Tetragonal HfIr5Sn4 from first principles

HfIr5Sn4 was built from HfIr5Al4 (P4/mmm) by replacing Al by Sn.

How was it computed?
The geometry is from r2SCAN (VASP, 450 eV cutoff) under symmetry constraints. Single-point runs followed with the hybrid HSE06 (VASP). Values from PBEsol (VASP) and the machine-learned potential PET-OMat-S follow a separate relaxation.

Computing times, on virtual CPUs of a shared Intel Xeon server
Method | k-points | One run
r2SCAN (VASP) | 11×11×2 | not given
r2SCAN (GPAW) | 11×11×2 | 4.1 min on 8 CPUs
PBEsol (VASP) | 11×11×2 | not given
LAK (VASP) | 11×11×2 | not given
OFR2 (VASP) | 11×11×2 | not given
HSE06 (VASP) | 10×10×2 | not given
PET-OMat-S | n/a | under 1 s on 1 CPU
One run is the wall time to compute the 10-atom cell from scratch, at fixed geometry with those k-points, plus any analysis of its bands, orbitals and charges, which differs between methods. HSE06 (VASP) takes its exact exchange from every second k-point along each axis.

HSE06 tends to make a metal's bands too wide and its moments too large, so a GGA is often nearer to measurement. The density of states is a broadened average over interpolated bands, and can be 20% or more from the value at the Fermi level itself.

Where are the atoms?
The crystal is tetragonal (P4/mmm). Its primitive cell in POSCAR format:
HfIr5Sn4
1.0
0 3.0634 0
0 0 3.0634
18.4188 0 0
Sn Hf Ir
4 1 5
Direct
0 0 0.1998
0 0 0.8002
0 0 0.3996
0 0 0.6004
0 0 0
0.5 0.5 0.5
0.5 0.5 0.0986
0.5 0.5 0.9014
0.5 0.5 0.3002
0.5 0.5 0.6998

What does the calculation predict?
Formation energy (eV/atom): r2SCAN gives −0.153, PBEsol gives −0.169, PET-OMat-S gives −0.159
Volume per atom (Å³): r2SCAN gives 17.29, PBEsol gives 17.04, PET-OMat-S gives 17.66
Bulk modulus (GPa): PET-OMat-S gives 167
Density of states at E_F (states/eV per atom): r2SCAN gives 0.57, HSE06 gives 0.34, PBEsol gives 0.63

It has no band gap in r2SCAN, and the states at the Fermi level are mainly Ir d. It has none in HSE06 either. With 15×15×3 k-points in place of 11×11×2, r2SCAN gives a density of states at E_F of 0.63 states/eV per atom.

What is known of its stability?
At 0 K, PET-OMat-S finds no imaginary vibration in a supercell of 40 atoms.